Computed properties of Ti2NbIr (P42/mmc)

Ti2NbIr was derived from Ta2NbIr (P42/mmc) by replacing Ta by Ti.

r2SCAN: meta-GGA DFT (our DFT code), gave the structure
PBEsol: plane-wave DFT (our DFT code), relaxed for itself

Computing times, on virtual CPUs of a shared AMD EPYC server
Method | k-points | One run
r2SCAN (our DFT code) | 8×8×8 | 49 s on 1 CPU
PBEsol (our DFT code) | 8×8×8 | 44 s on 1 CPU
MS-PBEl (VASP) | 8×8×8 | not given
r2SCAN+SOC (our DFT code) | 8×8×8 | 63 s on 2 CPUs
HSE06 (our DFT code) | 7×7×7 | 42 s on 6 CPUs
One run is the wall time to compute the 8-atom cell from scratch, at fixed geometry with those k-points, plus any analysis of its bands, orbitals and charges, which differs between methods.

The resistivity is only the part that phonons cause in a perfect, ordered crystal, by the Boltzmann equation with harmonic phonons and no thermal expansion. In tests, half of 74 compounds measured 1.1 to 2 times r2SCAN's value, or 1.2 to 2.1 times PBEsol's, in part from their defects. A quarter measured more, carbides often several times as much, and a few about a third less than was computed. Spin-orbit coupling is left out, and can matter with Ir: in tests with Ta, W, Re, Ir and Pt, leaving it out put the resistivity 4 to 36% low. With a mean free path under about 3 nm a real metal's resistivity begins to saturate. That is left out, and may be why PBEsol puts titanium's and vanadium's about 25% high. Vanadium's is 60% high in r2SCAN, which makes its coupling too strong. The mean over directions is the inverse of the mean conductivity, and is near a polycrystal's value.

The crystal is tetragonal (P42/mmc). Its primitive cell in fractional coordinates:
a, b, c = 5.059, 5.059, 5.031 Å; α, β, γ = 90°, 90°, 90°
Nb 0.5 0.5 0.25
Nb 0.5 0.5 0.75
Ti 0.2496 0 0
Ti 0.7504 0 0
Ti 0 0.2496 0.5
Ti 0 0.7504 0.5
Ir 0 0.5 0
Ir 0.5 0 0.5

Method | Formation energy (eV/atom) | Volume per atom (Å³) | Resistivity from phonons at 300 K (mean over directions), in μΩ cm | Bulk modulus (GPa)
r2SCAN | −0.595 | 16.09 | 76.6 | n/a
PBEsol | −0.556 | 15.72 | 52.6 | 202

It has no band gap in r2SCAN. It has none in HSE06 either.

At 0 K, r2SCAN finds no imaginary vibration in a supercell of 64 atoms.